Relaxed structures: PdSeO3

In a sheet of PdSeO3, one O atom in 18 (3-fold site) was replaced by H or P. All runs used one cell of 30 atoms, in which the atoms and the in-plane lattice relaxed.

A sheet of PdSeO3, relaxed in r2SCAN:
30
Lattice="-4.7068 9.3895 0 -4.9179 -5.1845 0 0 0 17.4131" pbc="T T F"
Se -4.824 -0.349 6.516
Se -9.601 4.183 6.516
Se -4.754 4.509 6.516
O -4.617 -3.592 6.893
O -6.422 -0.711 6.893
O -1.575 -0.385 6.893
O -4.546 1.266 6.893
O -6.352 4.147 6.893
O -4.476 6.124 6.893
O -3.987 -1.142 7.881
O -8.765 3.389 7.881
O -3.917 3.716 7.881
Pd -4.883 -2.756 8.707
Pd -2.424 -0.163 8.707
Pd -4.812 2.102 8.707
Pd -7.201 4.368 8.707
Pd -2.353 4.695 8.707
Pd -4.742 6.96 8.707
O -5.708 0.489 9.532
O -0.86 0.816 9.532
O -5.637 5.347 9.532
O -5.149 -1.919 10.52
O -3.273 0.058 10.52
O -5.078 2.939 10.52
O -8.05 4.59 10.52
O -3.202 4.916 10.52
O -5.008 7.797 10.52
Se -4.871 -0.304 10.897
Se -0.023 0.022 10.897
Se -4.8 4.554 10.897

A sheet of PdSeO3, relaxed in PBEsol:
30
Lattice="-4.6863 9.3636 0 -4.9115 -5.1778 0 0 0 17.4131" pbc="T T F"
Se -4.816 -0.35 6.531
Se -9.577 4.166 6.531
Se -4.741 4.497 6.531
O -4.602 -3.572 6.905
O -6.424 -0.725 6.905
O -1.587 -0.394 6.905
O -4.527 1.275 6.905
O -6.349 4.122 6.905
O -4.452 6.122 6.905
O -3.959 -1.163 7.898
O -8.721 3.354 7.898
O -3.884 3.684 7.898
Pd -4.874 -2.754 8.707
Pd -2.418 -0.165 8.707
Pd -4.799 2.093 8.707
Pd -7.18 4.351 8.707
Pd -2.343 4.682 8.707
Pd -4.724 6.94 8.707
O -5.714 0.501 9.515
O -0.877 0.832 9.515
O -5.639 5.349 9.515
O -5.146 -1.936 10.508
O -3.249 0.063 10.508
O -5.071 2.911 10.508
O -8.011 4.58 10.508
O -3.174 4.911 10.508
O -4.996 7.758 10.508
Se -4.857 -0.311 10.882
Se -0.021 0.02 10.882
Se -4.782 4.536 10.882

A sheet of PdSeO3, relaxed in HSE06 (doubtful: it relaxed to a cell whose proportions differ from the given one's by over 8%):
30
Lattice="-5.3594 9.8877 0 -4.7972 -5.0573 0 0 0 17.4131" pbc="T T F"
Se -4.973 -0.087 6.574
Se -10.145 4.819 6.574
Se -5.16 4.895 6.574
O -4.508 -3.467 6.959
O -6.557 -0.448 6.959
O -1.573 -0.372 6.959
O -4.696 1.515 6.959
O -6.745 4.534 6.959
O -4.883 6.496 6.959
O -4.115 -0.9 7.886
O -9.287 4.006 7.886
O -4.303 4.081 7.886
Pd -4.891 -2.566 8.707
Pd -2.492 -0.038 8.707
Pd -5.078 2.415 8.707
Pd -7.664 4.868 8.707
Pd -2.68 4.944 8.707
Pd -5.266 7.397 8.707
O -5.854 0.749 9.527
O -0.869 0.825 9.527
O -6.041 5.731 9.527
O -5.274 -1.666 10.454
O -3.412 0.297 10.454
O -5.461 3.316 10.454
O -8.584 5.203 10.454
O -3.599 5.278 10.454
O -5.648 8.297 10.454
Se -4.996 -0.065 10.839
Se -0.012 0.011 10.839
Se -5.184 4.917 10.839

H substituting for O (3-fold site) in a sheet of PdSeO3, 1 in 18, spin-polarized, relaxed in r2SCAN:
30
Lattice="-5.1486 9.6371 0 -4.7468 -5.0041 0 0 0 17.4131" pbc="T T F"
Se -4.692 -0.303 6.496
Se -5.076 4.815 6.48
Se -9.697 4.445 6.742
O -6.302 -0.657 6.824
O -4.423 1.324 6.824
O -4.322 -3.541 7.039
O -1.439 -0.502 7.039
O -6.608 4.444 7.032
O -4.786 6.365 7.032
O -4.119 3.907 7.693
O -3.925 -1.03 7.93
O -8.972 3.757 8.171
Pd -7.262 -0.248 8.545
Pd -4.883 2.261 8.545
Pd -4.729 -2.649 8.793
Pd -2.351 -0.142 8.793
H -6.915 6.559 8.826
Pd -7.305 4.934 8.925
Pd -5.312 7.035 8.925
O -5.696 0.649 9.427
O -0.796 0.755 9.686
O -5.378 3.25 10.213
O -3.529 5.199 10.213
O -5.178 -1.718 10.529
O -3.304 0.257 10.529
Se -5.187 4.92 10.48
O -8.271 5.02 10.767
O -5.449 7.994 10.767
Se -4.912 -0.094 10.854
Se -9.88 4.619 11.08

H substituting for O (3-fold site) in a sheet of PdSeO3, 1 in 18, spin-polarized, relaxed in PBEsol (doubtful):
30
Lattice="-5.0927 9.5851 0 -4.7477 -5.0051 0 0 0 17.4131" pbc="T T F"
Se -4.663 -0.331 6.478
Se -5.096 4.833 6.513
O -6.282 -0.701 6.807
O -4.379 1.305 6.807
Se -9.574 4.327 6.792
O -4.267 -3.587 7.039
O -1.391 -0.555 7.039
O -6.628 4.451 7.09
O -4.795 6.384 7.09
O -4.085 3.875 7.672
O -3.856 -1.096 7.898
O -8.895 3.684 8.311
Pd -7.239 -0.276 8.507
Pd -4.853 2.238 8.507
Pd -4.691 -2.682 8.767
Pd -2.317 -0.179 8.767
H -6.942 6.585 8.917
Pd -7.295 4.942 8.974
Pd -5.32 7.024 8.974
O -5.677 0.63 9.354
O -0.809 0.768 9.664
O -5.343 3.202 10.159
O -3.479 5.167 10.159
Se -5.155 4.89 10.431
O -5.16 -1.754 10.477
O -3.269 0.241 10.477
Se -4.888 -0.117 10.796
O -8.214 4.984 10.818
O -5.41 7.94 10.818
Se -0.005 0.005 11.095

H substituting for O (3-fold site) in a sheet of PdSeO3, 1 in 18, spin-polarized, relaxed in HSE06 (doubtful: it relaxed to a cell whose proportions differ from the given one's by over 8%):
30
Lattice="-5.6507 10.0187 0 -4.6521 -4.9043 0 0 0 17.4131" pbc="T T F"
Se -5.318 5.045 6.496
Se -4.839 -0.068 6.607
Se -10.192 5.009 6.744
O -6.437 -0.416 6.95
O -4.576 1.546 6.95
O -6.859 4.694 7.007
O -5.049 6.602 7.007
O -4.292 -3.387 7.107
O -1.496 -0.44 7.107
O -4.406 4.18 7.739
O -4.053 -0.814 7.99
O -9.381 4.24 8.056
Pd -7.442 0.072 8.607
Pd -5.116 2.524 8.607
H -7.183 6.813 8.684
Pd -4.753 -2.488 8.828
Pd -2.418 -0.027 8.828
Pd -7.617 5.223 8.84
Pd -5.617 7.331 8.84
O -5.842 0.883 9.508
O -0.786 0.745 9.701
O -5.71 3.579 10.202
O -3.875 5.514 10.202
Se -5.518 5.235 10.445
O -5.27 -1.521 10.512
O -3.411 0.439 10.512
O -8.623 5.427 10.633
O -5.874 8.325 10.633
Se -5.004 0.088 10.857
Se -10.213 5.029 10.991

P substituting for O (3-fold site) in a sheet of PdSeO3, 1 in 18, spin-polarized, relaxed in r2SCAN:
30
Lattice="-4.5683 9.3096 0 -4.9693 -5.2387 0 0 0 17.4131" pbc="T T F"
Se -4.983 4.726 5.595
Se -0.263 0.25 6.295
O -6.42 4.183 6.303
O -4.516 6.191 6.303
O -4.91 -3.409 6.809
Se -5.02 -0.215 6.816
O -1.824 -0.156 6.809
O -6.568 -0.632 7.325
O -4.685 1.354 7.325
O -8.847 3.416 7.422
O -4.047 -1.137 7.997
Pd -7.065 4.214 8.236
Pd -4.581 6.832 8.236
O -4.018 3.811 8.561
Pd -4.893 -2.826 8.727
Pd -2.406 -0.204 8.727
P -5.149 4.884 8.957
Pd -7.234 -0.575 9.221
Pd -4.777 2.015 9.221
O -0.761 0.721 9.473
O -5.59 0.326 9.969
O -7.764 4.267 10.172
O -4.671 7.528 10.172
O -4.932 -2.178 10.641
O -3.055 -0.199 10.641
Se -9.326 3.87 10.658
Se -4.602 -0.611 11.147
O -4.912 2.774 11.082
O -3.029 4.759 11.082
Se -4.704 4.462 11.277

P substituting for O (3-fold site) in a sheet of PdSeO3, 1 in 18, spin-polarized, relaxed in PBEsol:
30
Lattice="-4.4992 9.2465 0 -4.9718 -5.2414 0 0 0 17.4131" pbc="T T F"
Se -4.922 4.669 5.644
Se -0.264 0.25 6.312
O -6.388 4.133 6.327
O -4.464 6.161 6.327
O -4.903 -3.401 6.823
Se -4.993 -0.242 6.816
O -1.834 -0.166 6.823
O -6.556 -0.667 7.314
O -4.652 1.341 7.314
O -8.771 3.341 7.45
O -4.011 -1.174 8.011
Pd -7.011 4.156 8.247
Pd -4.52 6.782 8.247
O -3.954 3.751 8.551
Pd -4.888 -2.834 8.731
Pd -2.399 -0.211 8.731
P -5.097 4.835 8.955
Pd -7.206 -0.607 9.199
Pd -4.746 1.986 9.199
O -0.782 0.742 9.467
O -5.595 0.328 9.937
O -7.688 4.212 10.173
O -4.611 7.455 10.173
O -4.93 -2.202 10.63
O -3.033 -0.202 10.63
Se -9.262 3.807 10.653
Se -4.595 -0.62 11.127
O -4.867 2.71 11.058
O -2.962 4.717 11.058
Se -4.645 4.406 11.268

P substituting for O (3-fold site) in a sheet of PdSeO3, 1 in 18, spin-polarized, relaxed in HSE06 (doubtful: it relaxed to a cell whose proportions differ from the given one's by over 8%):
30
Lattice="-5.1868 9.7551 0 -4.8283 -5.0901 0 0 0 17.4131" pbc="T T F"
Se -5.34 5.065 5.561
Se -0.277 0.263 6.337
O -6.747 4.505 6.286
O -4.854 6.5 6.286
O -4.772 -3.273 6.878
O -1.812 -0.152 6.878
Se -5.138 0.039 6.913
O -6.674 -0.375 7.422
O -4.806 1.595 7.422
O -9.299 3.986 7.379
O -4.165 -0.884 8.058
Pd -7.462 4.639 8.173
Pd -5.026 7.207 8.173
O -4.384 4.158 8.569
Pd -4.881 -2.626 8.761
Pd -2.464 -0.078 8.761
P -5.518 5.234 8.924
Pd -7.431 -0.186 9.263
Pd -5.035 2.341 9.263
O -0.742 0.704 9.475
O -5.731 0.601 10.004
O -8.212 4.819 10.057
O -5.246 7.947 10.057
O -5.054 -1.904 10.627
O -3.194 0.057 10.627
Se -9.753 4.416 10.569
Se -4.733 -0.345 11.131
O -5.317 3.176 11.061
O -3.452 5.142 11.061
Se -5.121 4.858 11.218
